Relaxed structures: Ge2As2Te5

In Ge2As2Te5, one Ge atom in 8 was replaced by B, Al or Ga. All runs used one cell of 36 atoms, in which the atoms and the lattice relaxed.

B substituting for Ge in Ge2As2Te5 (P-3m1), 1 in 8, spin-polarized, relaxed in rev-vdW-DF2 (VASP):
{"group": "P3m1", "cell": {"a": 8.265, "c": 16.786}, "sites": [["As", "1b", "1/3", "2/3", 0.1893], ["As", "1b", "1/3", "2/3", 0.833], ["As", "3d", 0.3297, 0.1648, 0.1721], ["As", "3d", 0.3343, 0.1672, 0.8196], ["B", "1a", 0, 0, 0.6777], ["Ge", "1c", "2/3", "1/3", 0.4114], ["Ge", "3d", 0.1688, 0.3376, 0.3853], ["Ge", "3d", 0.5056, 0.0112, 0.5959], ["Te", "1a", 0, 0, 0.2878], ["Te", "1a", 0, 0, 0.9153], ["Te", "1b", "1/3", "2/3", 0.4994], ["Te", "1c", "2/3", "1/3", 0.082], ["Te", "1c", "2/3", "1/3", 0.7102], ["Te", "3d", 0.1532, 0.3065, 0.704], ["Te", "3d", 0.1696, 0.3391, 0.084], ["Te", "3d", 0.326, 0.163, 0.5005], ["Te", "3d", 0.5011, 0.0021, 0.2885], ["Te", "3d", 0.5033, 0.0065, 0.9148]]}

Al substituting for Ge in Ge2As2Te5 (P-3m1), 1 in 8, relaxed in rev-vdW-DF2 (VASP):
{"group": "P3m1", "cell": {"a": 8.282, "c": 16.62}, "sites": [["Al", "1a", 0, 0, 0.6032], ["As", "1b", "1/3", "2/3", 0.1752], ["As", "1b", "1/3", "2/3", 0.8184], ["As", "3d", 0.3337, 0.1669, 0.8232], ["As", "3d", 0.3339, 0.167, 0.1789], ["Ge", "1c", "2/3", "1/3", 0.3898], ["Ge", "3d", 0.0009, 0.5005, 0.6087], ["Ge", "3d", 0.1661, 0.3322, 0.3951], ["Te", "1a", 0, 0, 0.2893], ["Te", "1a", 0, 0, 0.9161], ["Te", "1b", "1/3", "2/3", 0.4995], ["Te", "1c", "2/3", "1/3", 0.0835], ["Te", "1c", "2/3", "1/3", 0.7105], ["Te", "3d", 0.0027, 0.5014, 0.915], ["Te", "3d", 0.1623, 0.3246, 0.707], ["Te", "3d", 0.1659, 0.3318, 0.0837], ["Te", "3d", 0.3271, 0.1636, 0.5029], ["Te", "3d", 0.5002, 0.0004, 0.2902]]}

Ga substituting for Ge in Ge2As2Te5 (P-3m1), 1 in 8, relaxed in rev-vdW-DF2 (VASP):
{"group": "P3m1", "cell": {"a": 8.265, "c": 16.648}, "sites": [["As", "1b", "1/3", "2/3", 0.1842], ["As", "1b", "1/3", "2/3", 0.8134], ["As", "3d", 0.333, 0.1665, 0.1744], ["As", "3d", 0.3361, 0.1681, 0.8266], ["Ga", "1a", 0, 0, 0.6063], ["Ge", "1c", "2/3", "1/3", 0.4009], ["Ge", "3d", 0.0014, 0.5007, 0.6083], ["Ge", "3d", 0.1669, 0.3338, 0.3916], ["Te", "1a", 0, 0, 0.2874], ["Te", "1a", 0, 0, 0.9198], ["Te", "1b", "1/3", "2/3", 0.4992], ["Te", "1c", "2/3", "1/3", 0.0795], ["Te", "1c", "2/3", "1/3", 0.7116], ["Te", "3d", 0.0027, 0.5013, 0.9176], ["Te", "3d", 0.1672, 0.3345, 0.7108], ["Te", "3d", 0.1681, 0.3362, 0.0825], ["Te", "3d", 0.3334, 0.1667, 0.4991], ["Te", "3d", 0.5005, 0.001, 0.2884]]}
